Relaxed structures: MgYAu2Cd2

Biaxial strain was applied to MgYAu2Cd2 in the (0001) plane. Positive strain is tensile. The atoms and the rest of the lattice relaxed, so that the only stress is the imposed one.

MgYAu2Cd2 (P-3m1), relaxed in r2SCAN+rVV10 (our DFT code):
{"group": "P-3m1", "cell": {"a": 4.708, "c": 6.504}, "sites": [["Au", "2d", "1/3", "2/3", 0.249], ["Cd", "2d", "1/3", "2/3", 0.7126], ["Mg", "1b", 0, 0, 0.5], ["Y", "1a", 0, 0, 0]]}

MgYAu2Cd2 (P-3m1), relaxed in MS-PBEl (VASP):
{"group": "P-3m1", "cell": {"a": 4.72, "c": 6.579}, "sites": [["Au", "2d", "1/3", "2/3", 0.2508], ["Cd", "2d", "1/3", "2/3", 0.7127], ["Mg", "1b", 0, 0, 0.5], ["Y", "1a", 0, 0, 0]]}

MgYAu2Cd2 (P-3m1), relaxed in HSE12 (our DFT code):
{"group": "P-3m1", "cell": {"a": 4.755, "c": 6.553}, "sites": [["Au", "2d", "1/3", "2/3", 0.2479], ["Cd", "2d", "1/3", "2/3", 0.7148], ["Mg", "1b", 0, 0, 0.5], ["Y", "1a", 0, 0, 0]]}

MgYAu2Cd2 (P-3m1), relaxed in LDA (SIESTA):
{"group": "P-3m1", "cell": {"a": 4.662, "c": 6.295}, "sites": [["Au", "2d", "1/3", "2/3", 0.2466], ["Cd", "2d", "1/3", "2/3", 0.7179], ["Mg", "1b", 0, 0, 0.5], ["Y", "1a", 0, 0, 0]]}

MgYAu2Cd2 (P-3m1), +0.5% biaxial strain in the (0001) plane, relaxed in r2SCAN (our DFT code):
{"group": "P-3m1", "cell": {"a": 4.749, "c": 6.537}, "sites": [["Au", "2d", "1/3", "2/3", 0.2487], ["Cd", "2d", "1/3", "2/3", 0.7136], ["Mg", "1b", 0, 0, 0.5], ["Y", "1a", 0, 0, 0]]}

MgYAu2Cd2 (P-3m1), +0.5% biaxial strain in the (0001) plane, relaxed in PBEsol (our DFT code):
{"group": "P-3m1", "cell": {"a": 4.721, "c": 6.427}, "sites": [["Au", "2d", "1/3", "2/3", 0.2477], ["Cd", "2d", "1/3", "2/3", 0.7172], ["Mg", "1b", 0, 0, 0.5], ["Y", "1a", 0, 0, 0]]}

MgYAu2Cd2 (P-3m1), +0.5% biaxial strain in the (0001) plane, relaxed in r2SCAN+rVV10 (our DFT code):
{"group": "P-3m1", "cell": {"a": 4.732, "c": 6.476}, "sites": [["Au", "2d", "1/3", "2/3", 0.2488], ["Cd", "2d", "1/3", "2/3", 0.7142], ["Mg", "1b", 0, 0, 0.5], ["Y", "1a", 0, 0, 0]]}

MgYAu2Cd2 (P-3m1), +0.5% biaxial strain in the (0001) plane, relaxed in MS-PBEl (VASP):
{"group": "P-3m1", "cell": {"a": 4.744, "c": 6.555}, "sites": [["Au", "2d", "1/3", "2/3", 0.2503], ["Cd", "2d", "1/3", "2/3", 0.7137], ["Mg", "1b", 0, 0, 0.5], ["Y", "1a", 0, 0, 0]]}

MgYAu2Cd2 (P-3m1), +0.5% biaxial strain in the (0001) plane, relaxed in HSE06 (our DFT code):
{"group": "P-3m1", "cell": {"a": 4.78, "c": 6.533}, "sites": [["Au", "2d", "1/3", "2/3", 0.2472], ["Cd", "2d", "1/3", "2/3", 0.7164], ["Mg", "1b", 0, 0, 0.5], ["Y", "1a", 0, 0, 0]]}

MgYAu2Cd2 (P-3m1), +0.5% biaxial strain in the (0001) plane, relaxed in HSE12 (our DFT code):
{"group": "P-3m1", "cell": {"a": 4.779, "c": 6.532}, "sites": [["Au", "2d", "1/3", "2/3", 0.2476], ["Cd", "2d", "1/3", "2/3", 0.7163], ["Mg", "1b", 0, 0, 0.5], ["Y", "1a", 0, 0, 0]]}

MgYAu2Cd2 (P-3m1), +1% biaxial strain in the (0001) plane, relaxed in r2SCAN (our DFT code):
{"group": "P-3m1", "cell": {"a": 4.773, "c": 6.51}, "sites": [["Au", "2d", "1/3", "2/3", 0.2485], ["Cd", "2d", "1/3", "2/3", 0.7151], ["Mg", "1b", 0, 0, 0.5], ["Y", "1a", 0, 0, 0]]}

MgYAu2Cd2 (P-3m1), +1% biaxial strain in the (0001) plane, relaxed in PBEsol (our DFT code):
{"group": "P-3m1", "cell": {"a": 4.745, "c": 6.4}, "sites": [["Au", "2d", "1/3", "2/3", 0.2474], ["Cd", "2d", "1/3", "2/3", 0.7186], ["Mg", "1b", 0, 0, 0.5], ["Y", "1a", 0, 0, 0]]}

MgYAu2Cd2 (P-3m1), +1% biaxial strain in the (0001) plane, relaxed in r2SCAN+rVV10 (our DFT code):
{"group": "P-3m1", "cell": {"a": 4.755, "c": 6.45}, "sites": [["Au", "2d", "1/3", "2/3", 0.2485], ["Cd", "2d", "1/3", "2/3", 0.7157], ["Mg", "1b", 0, 0, 0.5], ["Y", "1a", 0, 0, 0]]}

MgYAu2Cd2 (P-3m1), +1% biaxial strain in the (0001) plane, relaxed in MS-PBEl (VASP):
{"group": "P-3m1", "cell": {"a": 4.767, "c": 6.532}, "sites": [["Au", "2d", "1/3", "2/3", 0.25], ["Cd", "2d", "1/3", "2/3", 0.7147], ["Mg", "1b", 0, 0, 0.5], ["Y", "1a", 0, 0, 0]]}

MgYAu2Cd2 (P-3m1), +1% biaxial strain in the (0001) plane, relaxed in HSE06 (our DFT code):
{"group": "P-3m1", "cell": {"a": 4.803, "c": 6.512}, "sites": [["Au", "2d", "1/3", "2/3", 0.2468], ["Cd", "2d", "1/3", "2/3", 0.7177], ["Mg", "1b", 0, 0, 0.5], ["Y", "1a", 0, 0, 0]]}

MgYAu2Cd2 (P-3m1), +1% biaxial strain in the (0001) plane, relaxed in HSE12 (our DFT code):
{"group": "P-3m1", "cell": {"a": 4.803, "c": 6.512}, "sites": [["Au", "2d", "1/3", "2/3", 0.2472], ["Cd", "2d", "1/3", "2/3", 0.7176], ["Mg", "1b", 0, 0, 0.5], ["Y", "1a", 0, 0, 0]]}

MgYAu2Cd2 (P-3m1), +1.5% biaxial strain in the (0001) plane, relaxed in r2SCAN (our DFT code):
{"group": "P-3m1", "cell": {"a": 4.796, "c": 6.485}, "sites": [["Au", "2d", "1/3", "2/3", 0.2481], ["Cd", "2d", "1/3", "2/3", 0.7165], ["Mg", "1b", 0, 0, 0.5], ["Y", "1a", 0, 0, 0]]}

MgYAu2Cd2 (P-3m1), +1.5% biaxial strain in the (0001) plane, relaxed in PBEsol (our DFT code):
{"group": "P-3m1", "cell": {"a": 4.768, "c": 6.373}, "sites": [["Au", "2d", "1/3", "2/3", 0.2471], ["Cd", "2d", "1/3", "2/3", 0.72], ["Mg", "1b", 0, 0, 0.5], ["Y", "1a", 0, 0, 0]]}

MgYAu2Cd2 (P-3m1), +1.5% biaxial strain in the (0001) plane, relaxed in AM05 (VASP):
{"group": "P-3m1", "cell": {"a": 4.777, "c": 6.373}, "sites": [["Au", "2d", "1/3", "2/3", 0.2459], ["Cd", "2d", "1/3", "2/3", 0.7198], ["Mg", "1b", 0, 0, 0.5], ["Y", "1a", 0, 0, 0]]}

MgYAu2Cd2 (P-3m1), +1.5% biaxial strain in the (0001) plane, relaxed in r2SCAN+rVV10 (our DFT code):
{"group": "P-3m1", "cell": {"a": 4.779, "c": 6.424}, "sites": [["Au", "2d", "1/3", "2/3", 0.2482], ["Cd", "2d", "1/3", "2/3", 0.717], ["Mg", "1b", 0, 0, 0.5], ["Y", "1a", 0, 0, 0]]}

MgYAu2Cd2 (P-3m1), +1.5% biaxial strain in the (0001) plane, relaxed in MS-PBEl (VASP):
{"group": "P-3m1", "cell": {"a": 4.791, "c": 6.509}, "sites": [["Au", "2d", "1/3", "2/3", 0.2495], ["Cd", "2d", "1/3", "2/3", 0.7155], ["Mg", "1b", 0, 0, 0.5], ["Y", "1a", 0, 0, 0]]}

MgYAu2Cd2 (P-3m1), +1.5% biaxial strain in the (0001) plane, relaxed in HSE06 (our DFT code):
{"group": "P-3m1", "cell": {"a": 4.827, "c": 6.492}, "sites": [["Au", "2d", "1/3", "2/3", 0.2463], ["Cd", "2d", "1/3", "2/3", 0.7189], ["Mg", "1b", 0, 0, 0.5], ["Y", "1a", 0, 0, 0]]}

MgYAu2Cd2 (P-3m1), +1.5% biaxial strain in the (0001) plane, relaxed in HSE12 (our DFT code):
{"group": "P-3m1", "cell": {"a": 4.827, "c": 6.492}, "sites": [["Au", "2d", "1/3", "2/3", 0.2467], ["Cd", "2d", "1/3", "2/3", 0.7188], ["Mg", "1b", 0, 0, 0.5], ["Y", "1a", 0, 0, 0]]}

MgYAu2Cd2 (P-3m1), +1.5% biaxial strain in the (0001) plane, relaxed in LDA (SIESTA):
{"group": "P-3m1", "cell": {"a": 4.732, "c": 6.199}, "sites": [["Au", "2d", "1/3", "2/3", 0.2456], ["Cd", "2d", "1/3", "2/3", 0.7232], ["Mg", "1b", 0, 0, 0.5], ["Y", "1a", 0, 0, 0]]}

MgYAu2Cd2 (P-3m1), +1.5% biaxial strain in the (0001) plane, other dimensions held, relaxed in r2SCAN (our DFT code):
{"group": "P-3m1", "cell": {"a": 4.796, "c": 6.564}, "sites": [["Au", "2d", "1/3", "2/3", 0.2484], ["Cd", "2d", "1/3", "2/3", 0.7151], ["Mg", "1b", 0, 0, 0.5], ["Y", "1a", 0, 0, 0]]}

MgYAu2Cd2 (P-3m1), +1.5% biaxial strain in the (0001) plane, other dimensions held, relaxed in PBEsol (our DFT code):
{"group": "P-3m1", "cell": {"a": 4.768, "c": 6.454}, "sites": [["Au", "2d", "1/3", "2/3", 0.2474], ["Cd", "2d", "1/3", "2/3", 0.7187], ["Mg", "1b", 0, 0, 0.5], ["Y", "1a", 0, 0, 0]]}

MgYAu2Cd2 (P-3m1), +1.5% biaxial strain in the (0001) plane, other dimensions held, relaxed in r2SCAN+rVV10 (our DFT code):
{"group": "P-3m1", "cell": {"a": 4.779, "c": 6.504}, "sites": [["Au", "2d", "1/3", "2/3", 0.2485], ["Cd", "2d", "1/3", "2/3", 0.7156], ["Mg", "1b", 0, 0, 0.5], ["Y", "1a", 0, 0, 0]]}

MgYAu2Cd2 (P-3m1), +1.5% biaxial strain in the (0001) plane, other dimensions held, relaxed in MS-PBEl (VASP):
{"group": "P-3m1", "cell": {"a": 4.791, "c": 6.58}, "sites": [["Au", "2d", "1/3", "2/3", 0.25], ["Cd", "2d", "1/3", "2/3", 0.7147], ["Mg", "1b", 0, 0, 0.5], ["Y", "1a", 0, 0, 0]]}

MgYAu2Cd2 (P-3m1), +1.5% biaxial strain in the (0001) plane, other dimensions held, relaxed in HSE06 (our DFT code):
{"group": "P-3m1", "cell": {"a": 4.827, "c": 6.555}, "sites": [["Au", "2d", "1/3", "2/3", 0.2466], ["Cd", "2d", "1/3", "2/3", 0.718], ["Mg", "1b", 0, 0, 0.5], ["Y", "1a", 0, 0, 0]]}

MgYAu2Cd2 (P-3m1), +1.5% biaxial strain in the (0001) plane, other dimensions held, relaxed in HSE12 (our DFT code):
{"group": "P-3m1", "cell": {"a": 4.827, "c": 6.553}, "sites": [["Au", "2d", "1/3", "2/3", 0.247], ["Cd", "2d", "1/3", "2/3", 0.7179], ["Mg", "1b", 0, 0, 0.5], ["Y", "1a", 0, 0, 0]]}
